Relaxed structures: TiAg6Al5

Biaxial strain was applied to TiAg6Al5 in the (001) plane. Positive strain is tensile. Indices refer to the conventional cell of the ordered crystal (Cmmm). On the tetragonal axes of the simpler crystal in which Al and Ti aren't told apart, (001) is of the type {001}. The atoms and the rest of the lattice relaxed, so that the only stress is the imposed one.

TiAg6Al5 (Cmmm), +0.5% biaxial strain in the (001) plane, relaxed in r2SCAN (VASP):
{"group": "Cmmm", "cell": {"a": 4.083, "b": 12.32, "c": 7.868}, "sites": [["Ag", "4l", 0, 0.5, 0.2682], ["Ag", "8n", 0, 0.167, 0.2519], ["Al", "2d", 0, 0, 0.5], ["Al", "4i", 0, 0.3371, 0], ["Al", "4j", 0, 0.3274, 0.5], ["Ti", "2a", 0, 0, 0]]}

TiAg6Al5 (Cmmm), +0.5% biaxial strain in the (001) plane, relaxed in PBEsol (VASP):
{"group": "Cmmm", "cell": {"a": 4.107, "b": 12.464, "c": 7.581}, "sites": [["Ag", "4l", 0, 0.5, 0.2704], ["Ag", "8n", 0, 0.1677, 0.2495], ["Al", "2d", 0, 0, 0.5], ["Al", "4i", 0, 0.3414, 0], ["Al", "4j", 0, 0.3271, 0.5], ["Ti", "2a", 0, 0, 0]]}

TiAg6Al5 (Cmmm), +1% biaxial strain in the (001) plane, relaxed in r2SCAN (VASP):
{"group": "Cmmm", "cell": {"a": 4.103, "b": 12.381, "c": 7.806}, "sites": [["Ag", "4l", 0, 0.5, 0.2687], ["Ag", "8n", 0, 0.1672, 0.2515], ["Al", "2d", 0, 0, 0.5], ["Al", "4i", 0, 0.3377, 0], ["Al", "4j", 0, 0.3273, 0.5], ["Ti", "2a", 0, 0, 0]]}

TiAg6Al5 (Cmmm), +1% biaxial strain in the (001) plane, relaxed in PBEsol (VASP):
{"group": "Cmmm", "cell": {"a": 4.128, "b": 12.526, "c": 7.508}, "sites": [["Ag", "4l", 0, 0.5, 0.2721], ["Ag", "8n", 0, 0.168, 0.2484], ["Al", "2d", 0, 0, 0.5], ["Al", "4i", 0, 0.3427, 0], ["Al", "4j", 0, 0.3266, 0.5], ["Ti", "2a", 0, 0, 0]]}

TiAg6Al5 (Cmmm), +1.5% biaxial strain in the (001) plane, relaxed in r2SCAN (VASP):
{"group": "Cmmm", "cell": {"a": 4.124, "b": 12.442, "c": 7.738}, "sites": [["Ag", "4l", 0, 0.5, 0.2693], ["Ag", "8n", 0, 0.1674, 0.2511], ["Al", "2d", 0, 0, 0.5], ["Al", "4i", 0, 0.3385, 0], ["Al", "4j", 0, 0.3272, 0.5], ["Ti", "2a", 0, 0, 0]]}

TiAg6Al5 (Cmmm), +1.5% biaxial strain in the (001) plane, relaxed in PBEsol (VASP):
{"group": "Cmmm", "cell": {"a": 4.148, "b": 12.588, "c": 7.443}, "sites": [["Ag", "4l", 0, 0.5, 0.2736], ["Ag", "8n", 0, 0.1682, 0.2476], ["Al", "2d", 0, 0, 0.5], ["Al", "4i", 0, 0.3436, 0], ["Al", "4j", 0, 0.3263, 0.5], ["Ti", "2a", 0, 0, 0]]}

TiAg6Al5 (Cmmm), +1.5% biaxial strain in the (001) plane, other dimensions held, relaxed in r2SCAN (VASP):
{"group": "Cmmm", "cell": {"a": 4.124, "b": 12.442, "c": 7.929}, "sites": [["Ag", "4l", 0, 0.5, 0.2688], ["Ag", "8n", 0, 0.1669, 0.2515], ["Al", "2d", 0, 0, 0.5], ["Al", "4i", 0, 0.3378, 0], ["Al", "4j", 0, 0.327, 0.5], ["Ti", "2a", 0, 0, 0]]}

TiAg6Al5 (Cmmm), +1.5% biaxial strain in the (001) plane, other dimensions held, relaxed in PBEsol (VASP):
{"group": "Cmmm", "cell": {"a": 4.148, "b": 12.588, "c": 7.653}, "sites": [["Ag", "4l", 0, 0.5, 0.2715], ["Ag", "8n", 0, 0.1677, 0.2488], ["Al", "2d", 0, 0, 0.5], ["Al", "4i", 0, 0.3426, 0], ["Al", "4j", 0, 0.3266, 0.5], ["Ti", "2a", 0, 0, 0]]}
